Relaxed structures: HfRuNiSi2

One point defect at a time was put into HfRuNiSi2: Hf-on-Ru antisite; Ni-on-Hf antisite; Ru-on-Hf antisite. The perfect cell has 25 atoms. Its lattice was held, and the atoms relaxed.

HfRuNiSi2 (I-4m2), relaxed in r2SCAN:
{"group": "I-4m2", "cell": {"a": 3.801, "c": 9.869}, "sites": [["Hf", "2a", 0, 0, 0], ["Ni", "2c", 0, 0.5, 0.25], ["Ru", "2d", 0, 0.5, 0.75], ["Si", "4e", 0, 0, 0.3831]]}

A neutral Hf-on-Ru antisite in HfRuNiSi2 (I-4m2), 25-atom cell, relaxed in r2SCAN:
{"group": "I-4", "cell": {"a": 8.498, "c": 9.869}, "sites": [["Hf", "2a", 0, 0, 0], ["Hf", "2d", 0, 0.5, 0.75], ["Hf", "8g", 0.0948, 0.6985, 0.4906], ["Ni", "2c", 0, 0.5, 0.25], ["Ni", "8g", 0.0979, 0.2039, 0.7418], ["Ru", "8g", 0.1068, 0.1971, 0.256], ["Si", "4e", 0, 0, 0.3847], ["Si", "8g", 0.0962, 0.7086, 0.1271], ["Si", "8g", 0.1026, 0.7147, 0.8988]]}

A neutral Hf-on-Ru antisite in HfRuNiSi2 (I-4m2), 25-atom cell, relaxed in PBEsol:
{"group": "I-4", "cell": {"a": 8.464, "c": 9.856}, "sites": [["Hf", "2a", 0, 0, 0], ["Hf", "2d", 0, 0.5, 0.75], ["Hf", "8g", 0.0956, 0.6983, 0.4911], ["Ni", "2c", 0, 0.5, 0.25], ["Ni", "8g", 0.0979, 0.2039, 0.7418], ["Ru", "8g", 0.1071, 0.1971, 0.2563], ["Si", "4e", 0, 0, 0.3849], ["Si", "8g", 0.0957, 0.7087, 0.1267], ["Si", "8g", 0.1024, 0.7147, 0.8986]]}

A neutral Ni-on-Hf antisite in HfRuNiSi2 (I-4m2), 25-atom cell, relaxed in r2SCAN:
25
Lattice="-1.9003 5.7009 -4.9347 5.7009 1.9003 4.9347 1.9003 -5.7009 -4.9347" pbc="T T T"
Ru -0.06 1.887 -7.432
Ni 1.855 -0.002 -7.305
Hf 1.831 -1.894 -4.895
Hf 1.833 1.92 -4.939
Si 3.731 0.027 -3.752
Si -0.042 3.806 -3.777
Si 3.748 3.777 -3.787
Si 3.777 -3.795 -3.74
Ru 1.824 0.004 -2.464
Ru 5.642 0.02 -2.49
Ni -0.056 1.924 -2.483
Ru 1.845 3.811 -2.459
Ni 3.739 -1.888 -2.447
Ni 3.715 1.911 -2.424
Si 1.82 -1.916 -1.179
Si 5.663 -1.878 -1.175
Si 1.823 1.904 -1.141
Si 5.629 1.907 -1.144
Si 1.869 5.715 -1.132
Hf 3.79 0.004 -0.003
Hf 3.733 3.788 0.012
Ni 1.023 0.013 0.13
Si 5.632 1.911 1.165
Ni 5.633 -0.018 2.435
Ru 3.742 1.905 2.5

A neutral Ni-on-Hf antisite in HfRuNiSi2 (I-4m2), 25-atom cell, relaxed in PBEsol:
25
Lattice="-1.8926 5.6778 -4.928 5.6778 1.8926 4.928 1.8926 -5.6778 -4.928" pbc="T T T"
Ru -0.057 1.875 -7.426
Ni 1.854 -0.001 -7.295
Hf 1.831 -1.884 -4.892
Hf 1.821 1.909 -4.934
Si -0.036 3.796 -3.775
Si 3.733 3.759 -3.788
Si 3.767 -3.785 -3.738
Si 3.715 0.03 -3.748
Ru 1.817 0.004 -2.454
Ru 5.622 0.025 -2.491
Ni -0.053 1.917 -2.481
Ru 1.842 3.795 -2.452
Ni 3.727 -1.881 -2.447
Ni 3.701 1.903 -2.42
Si 1.814 -1.911 -1.174
Si 5.643 -1.865 -1.172
Si 1.816 1.894 -1.133
Si 5.608 1.899 -1.138
Si 1.869 5.693 -1.126
Hf 3.772 0.003 -0.005
Hf 3.72 3.773 0.014
Ni 0.954 0.011 0.132
Si 5.612 1.903 1.159
Ni 5.614 -0.019 2.43
Ru 3.734 1.899 2.501

A neutral Ru-on-Hf antisite in HfRuNiSi2 (I-4m2), 25-atom cell, relaxed in r2SCAN:
25
Lattice="-1.9003 5.7009 -4.9347 5.7009 1.9003 4.9347 1.9003 -5.7009 -4.9347" pbc="T T T"
Ru -0.037 1.877 -7.419
Ni 1.864 -0.011 -7.272
Hf 1.811 1.956 -4.963
Hf 1.875 -1.918 -4.895
Si 3.792 0.015 -3.783
Si -0.026 3.837 -3.794
Si 3.778 3.774 -3.793
Si 3.802 -3.834 -3.75
Ru 1.859 0.001 -2.556
Ni 3.767 -1.9 -2.467
Ru 5.67 0.014 -2.484
Ni -0.036 1.914 -2.519
Ni 3.739 1.9 -2.456
Ru 1.865 3.794 -2.469
Si 1.842 -1.885 -1.197
Si 5.691 -1.886 -1.173
Si 1.849 1.874 -1.162
Si 1.899 5.692 -1.151
Si 5.619 1.893 -1.149
Hf 3.782 -0.023 -0.031
Hf 3.742 3.773 0.003
Ru 0.762 0.026 0.078
Si 5.629 1.897 1.148
Ni 5.657 -0.019 2.416
Ru 3.768 1.893 2.519

A neutral Ru-on-Hf antisite in HfRuNiSi2 (I-4m2), 25-atom cell, relaxed in PBEsol:
25
Lattice="-1.8926 5.6778 -4.928 5.6778 1.8926 4.928 1.8926 -5.6778 -4.928" pbc="T T T"
Ru -0.032 1.871 -7.401
Ni 1.86 -0.01 -7.268
Hf 1.802 1.942 -4.956
Hf 1.88 -1.91 -4.886
Si 3.781 0.017 -3.781
Si -0.027 3.835 -3.795
Si 3.771 3.755 -3.79
Si 3.787 -3.83 -3.749
Ni 3.756 -1.894 -2.467
Ru 1.854 0.004 -2.546
Ru 5.652 0.015 -2.48
Ni -0.032 1.908 -2.52
Ni 3.73 1.891 -2.454
Ru 1.863 3.776 -2.467
Si 1.835 -1.871 -1.189
Si 5.676 -1.877 -1.167
Si 1.842 1.865 -1.154
Si 5.601 1.884 -1.142
Si 1.898 5.666 -1.146
Hf 3.774 -0.028 -0.036
Hf 3.727 3.759 0.007
Ru 0.657 0.033 0.061
Si 5.608 1.887 1.145
Ni 5.639 -0.018 2.416
Ru 3.76 1.886 2.52
